Relaxed structures: PbCdSn2Se4

In PbCdSn2Se4, a fraction x of the Se atoms was replaced by S. Every composition used one cell of 8 atoms with 4 of these sites, and the atoms and the lattice relaxed.

PbCdSn2Se4 (C2/m), relaxed in MS-PBEl (VASP):
{"group": "C2/m", "cell": {"a": 13.992, "b": 4.253, "c": 7.395, "beta": 100.25}, "sites": [["Cd", "2d", 0, 0.5, 0.5], ["Pb", "2a", 0, 0, 0], ["Se", "4i", 0.1191, 0, 0.3894], ["Se", "4i", 0.1253, 0.5, 0.8569], ["Sn", "4i", 0.2485, 0, 0.7417]]}

PbCdSn2Se4 (C2/m), relaxed in LDA (SIESTA):
{"group": "C2/m", "cell": {"a": 13.712, "b": 4.186, "c": 7.232, "beta": 99.87}, "sites": [["Cd", "2d", 0, 0.5, 0.5], ["Pb", "2a", 0, 0, 0], ["Se", "4i", 0.116, 0, 0.3921], ["Se", "4i", 0.126, 0.5, 0.8562], ["Sn", "4i", 0.2464, 0.5, 0.2534]]}

PbCdSn2Se3S (Cm), relaxed in LDA (SIESTA):
{"group": "Cm", "cell": {"a": 13.565, "b": 4.14, "c": 7.197, "beta": 99.8}, "sites": [["Cd", "2a", 0.003, 0.5, 0.5138], ["Pb", "2a", 0.0041, 0, 0.9937], ["S", "2a", 0.1265, 0.5, 0.8551], ["Se", "2a", 0.1144, 0, 0.3901], ["Se", "2a", 0.3763, 0, 0.14], ["Se", "2a", 0.3809, 0.5, 0.6059], ["Sn", "2a", 0.2469, 0.5, 0.2491], ["Sn", "2a", 0.248, 0, 0.7523]]}

PbCdSn2Se2S2 (C2/m), unstable to distortion according to a learned potential, relaxed in r2SCAN (VASP):
{"group": "C2/m", "cell": {"a": 13.813, "b": 4.149, "c": 7.292, "beta": 99.72}, "sites": [["Cd", "2d", 0, 0.5, 0.5], ["Pb", "2a", 0, 0, 0], ["S", "4i", 0.119, 0.5, 0.8487], ["Se", "4i", 0.1216, 0, 0.3909], ["Sn", "4i", 0.2383, 0, 0.747]]}

PbCdSn2Se2S2 (C2/m), unstable to distortion according to a learned potential, relaxed in MS-PBEl (VASP):
{"group": "C2/m", "cell": {"a": 13.786, "b": 4.147, "c": 7.324, "beta": 99.3}, "sites": [["Cd", "2d", 0, 0.5, 0.5], ["Pb", "2a", 0, 0, 0], ["S", "4i", 0.1278, 0.5, 0.8671], ["Se", "4i", 0.1177, 0, 0.3902], ["Sn", "4i", 0.2436, 0, 0.7526]]}

PbCdSn2Se2S2 (C2/m), unstable to distortion according to a learned potential, relaxed in LDA (SIESTA):
{"group": "C2/m", "cell": {"a": 13.458, "b": 4.095, "c": 7.141, "beta": 99.61}, "sites": [["Cd", "2d", 0, 0.5, 0.5], ["Pb", "2a", 0, 0, 0], ["S", "4i", 0.1244, 0.5, 0.8592], ["Se", "4i", 0.118, 0, 0.3921], ["Sn", "4i", 0.2478, 0, 0.7572]]}

PbCdSn2SeS3 (Cm), relaxed in LDA (SIESTA):
{"group": "Cm", "cell": {"a": 13.31, "b": 4.057, "c": 7.092, "beta": 100.06}, "sites": [["Cd", "2a", 0.494, 0, 0.5077], ["Pb", "2a", 0.4994, 0.5, 0.9939], ["S", "2a", 0.1269, 0.5, 0.8553], ["S", "2a", 0.3771, 0, 0.1425], ["S", "2a", 0.3819, 0.5, 0.6045], ["Se", "2a", 0.1157, 0, 0.3909], ["Sn", "2a", 0.2517, 0, 0.753], ["Sn", "2a", 0.2534, 0.5, 0.2523]]}

PbCdSn2S4 (C2/m), unstable to distortion according to a learned potential, relaxed in MS-PBEl (VASP):
{"group": "C2/m", "cell": {"a": 13.578, "b": 4.135, "c": 7.194, "beta": 100.71}, "sites": [["Cd", "2d", 0, 0.5, 0.5], ["Pb", "2a", 0, 0, 0], ["S", "4i", 0.1173, 0.5, 0.8402], ["S", "4i", 0.1238, 0, 0.3911], ["Sn", "4i", 0.2413, 0, 0.7329]]}

PbCdSn2S4 (C2/m), unstable to distortion according to a learned potential, relaxed in LDA (SIESTA):
{"group": "C2/m", "cell": {"a": 13.159, "b": 4.028, "c": 7.026, "beta": 100.43}, "sites": [["Cd", "2d", 0, 0.5, 0.5], ["Pb", "2a", 0, 0, 0], ["S", "4i", 0.1166, 0, 0.3939], ["S", "4i", 0.125, 0.5, 0.8523], ["Sn", "4i", 0.249, 0.5, 0.2561]]}
